Computed properties of Sn3STe2Se3 (P1)

This crystal was modelled from Sn3SSe5 (R3; itself made from SnSe2 by substitution) by replacing 40% of the Se by Te in an ordered pattern.

The DFT code relaxed the cell in rVV10, with the DFT code's soft PAW datasets, plane waves to 420 eV, Gaussian smearing of 0.1 eV. A copy was also relaxed with r2SCAN+D3(BJ) and the hybrid HSE06+D3(BJ).

Computing times, on virtual CPUs of a shared AMD EPYC server
Method | k-points | One run
rVV10 | 6×6×6 | 3.1 min on 1 CPU
r2SCAN+D3(BJ) | 6×6×6 | 88 s on 2 CPUs
HSE06+D3(BJ) | 6×6×6 | 3.3 min on 8 CPUs
One run is the wall time to compute the 9-atom cell from scratch, at fixed geometry with those k-points, plus any analysis of its bands, orbitals and charges, which differs between methods.

Spin-orbit coupling is left out of the properties listed below, though the crystal holds Te. The formation energy's elemental references include the S8 molecule. HSE06+D3(BJ): In tests on layered crystals, this functional made a layer's own lattice about 1% too small, and put the layers about 3% too close. The geometry comes from the rVV10 functional, which tends to make lattice constants too large, by up to about 3%.

The crystal is triclinic (P1). Its primitive cell in extended XYZ format, in Å:
9
Lattice="-2.0188 3.5349 -6.0205 4.014 0.0375 -5.9905 -2.0396 -3.4957 -5.989" pbc="T T T"
S 0.007 -0.013 -1.452
Se -2.017 1.228 -10.429
Se -0.035 0.02 -7.617
Se -0.065 -2.266 -10.409
Te 1.994 1.175 -10.18
Te -0.014 0.091 -13.857
Sn -1.99 -1.294 -6.035
Sn 1.984 -1.025 -5.983
Sn -0.042 2.391 -6.038

Method | Band gap (eV) | Formation energy (eV/atom) | Volume per atom (Å³) | Bulk modulus (GPa)
rVV10 | 0.00 | −0.250 | 28.32 | n/a
r2SCAN+D3(BJ) | 0.39 | −0.355 | 28.06 | 30
HSE06+D3(BJ) | n/a | −0.359 | 26.11 | n/a

It has no band gap in rVV10, and the states at the Fermi level are mainly Se p and Te p.

At 0 K, rVV10 finds no imaginary vibration at the zone centre. Its rVV10 energy of mixing from Sn3SSe5 and Sn3STe5 in the R3 structure is +15 meV/atom.